Magnetic moments of MgScV3O8 (Cc)

The starting structure is that of ScMo3ZnO8 (P63mc), with Mo replaced by V, and Zn replaced by Mg.

Method
VASP relaxed the atoms and the lattice in PBE+U, with PBE PAW potentials (O, Mg, Sc_sv, V_pv), a 520 eV cutoff, Gaussian smearing of 0.05 eV, U = 3.25 eV on V d and 5×5×3 k-points along the computed cell's own vectors. r2SCAN was run once at that geometry, with no U, from the same starting spins. The spins are collinear and spin–orbit coupling is left out, so no moment has an orbital part. An atom's moment is the part within a sphere round it, so the atoms' moments needn't add up to the cell's. In a test, such moments on V to Ni lay typically 0.2 to 0.4 μB from measured ordered moments. In a test, a search of spin orders like the one below ended with antiparallel spins for three in four known antiferromagnets, and with parallel ones for seven in eight ferromagnets.

Computing times, on virtual CPUs of a shared Intel Xeon server
Method | k-points | Work | Runs | Total CPU time
PBE+U (VASP) | 5×5×3 | 1 cell of 26 atoms, relaxed | 24 | 30 h
r2SCAN (VASP) | 5×5×3 | 1 cell of 26 atoms, fixed geometry | 1 | 3 h
A total includes any relaxation, mostly from another method's geometry, and further runs for band edges, spin states, other properties or references, whose cells and meshes can differ.

The PBE+U formation energy is against the pure elements, each relaxed by the same method but with no U on V. It includes the fitted corrections of Wang et al. (2021) that the Materials Project uses: −0.687 eV for each O and −1.700 eV for each V. In a test on known compounds, such values lay typically 0.05 eV per atom from measured enthalpies, and over 0.18 in one case of ten. It doesn't show whether the crystal is stable against other compounds.

Structure
The crystal is monoclinic (Cc). Its 26-atom cell in fractional coordinates:
a, b, c = 5.955, 5.998, 9.607 Å; α, β, γ = 90.26°, 89.48°, 119.76°
O 0.1456 0.3227 0.6453
O 0.8329 0.1686 0.1506
O 0.3284 0.1821 0.1453
O 0.6639 0.8306 0.6506
O 0.1459 0.8172 0.6453
O 0.8225 0.6766 0.1453
O 0.4882 0.9633 0.3712
O 0.5243 0.4869 0.8685
O 0.9685 0.4829 0.8714
O 0.037 0.5124 0.3685
O 0.9846 0.9901 0.8534
O 0.9941 0.0091 0.3534
O 0.6706 0.3326 0.6366
O 0.3376 0.6666 0.1366
O 0.5245 0.0359 0.8712
O 0.4852 0.5164 0.3714
Mg 0.3384 0.6686 0.9276
Mg 0.6694 0.3307 0.4276
Sc 0.337 0.6625 0.5242
Sc 0.6742 0.3368 0.0242
V 0.1665 0.8375 0.2491
V 0.8403 0.6741 0.7455
V 0.6782 0.8374 0.2453
V 0.3286 0.1618 0.7491
V 0.8404 0.1618 0.7453
V 0.1658 0.3251 0.2455

Spin moments in μB, in the same order of atoms:
PBE+U: −0.05 −0.02 −0.05 −0.02 −0.05 −0.05 −0.02 −0.02 0.00 −0.02 0.01 0.01 0.01 0.01 −0.02 0.00 0.00 0.00 0.01 0.01 1.84 1.06 1.06 1.84 1.06 1.06
r2SCAN: −0.06 −0.02 −0.06 −0.02 −0.06 −0.06 −0.02 −0.02 0.00 −0.02 0.01 0.01 0.01 0.01 −0.02 0.00 0.00 0.00 0.02 0.02 1.68 1.10 1.12 1.68 1.12 1.10

Results
Property | Method and value
Net spin moment of the 26-atom cell | PBE+U gives 8.00 μB, r2SCAN gives 8.00 μB
Formation energy | PBE+U gives −2.886 eV/atom
Volume | PBE+U gives 11.46 Å³ per atom

In PBE+U the state given has parallel spins, and a gap at the computed k-points. Its spins started with sizes of 3 μB on V. The crystal was first relaxed from a start with parallel spins, and two other patterns of signs were then tried at that geometry. The first state was taken further. The nearest other had antiparallel spins that cancel, and lay 1 meV per atom of V above it. So small a difference leaves the true order open. While the symmetry was kept, the lowest of these states had partly filled d levels and no gap. So it was relaxed again with no symmetry, which lets the d orbitals fill otherwise. That lowered it by 39 meV per atom, and gave the structure and values here. The orders weren't compared again. Any distortions of under 0.02 Å were then averaged out. The crystal started in the space group P63mc and ended in Cc. That change may belong to this one state at 0 K, and need not be seen in a sample.